Relaxed structures: C

Sheets with different numbers of (001) layers were taken from layered C, stacked as in the bulk. Each sheet stands free in vacuum, and its atoms and in-plane lattice relaxed.

A sheet of C (Fmmm), 1 layer, relaxed in rev-vdW-DF2 (Quantum ESPRESSO):
2
Lattice="2.4681 -0.0009 0 -1.2333 2.1378 0 0 0 13" pbc="T T F"
C 1.851 0.356 6.5
C -0.616 1.781 6.5

A sheet of C (Fmmm), 2 layers, relaxed in rev-vdW-DF2 (Quantum ESPRESSO):
4
Lattice="2.468 -0.0005 0 -1.2329 2.138 0 0 0 16.3374" pbc="T T F"
C 1.851 0.356 6.47
C -0.616 1.782 6.47
C 1.234 0.712 9.867
C 0.001 1.425 9.867

A sheet of C (Fmmm), 3 layers, relaxed in rev-vdW-DF2 (Quantum ESPRESSO):
6
Lattice="2.4678 -0.0003 0 -1.2327 2.1379 0 0 0 19.6747" pbc="T T F"
C 1.851 0.356 6.454
C -0.616 1.782 6.454
C 1.234 0.712 9.837
C 0.001 1.425 9.837
C 1.851 0.356 13.221
C -0.616 1.782 13.221

A sheet of C (Fmmm), 4 layers, relaxed in rev-vdW-DF2 (Quantum ESPRESSO):
8
Lattice="2.4678 -0.0002 0 -1.2326 2.1379 0 0 0 23.0121" pbc="T T F"
C 1.851 0.356 6.444
C -0.616 1.782 6.444
C 1.234 0.713 9.822
C 0.001 1.425 9.822
C 1.851 0.356 13.19
C -0.616 1.782 13.19
C 1.234 0.713 16.568
C 0.001 1.425 16.568
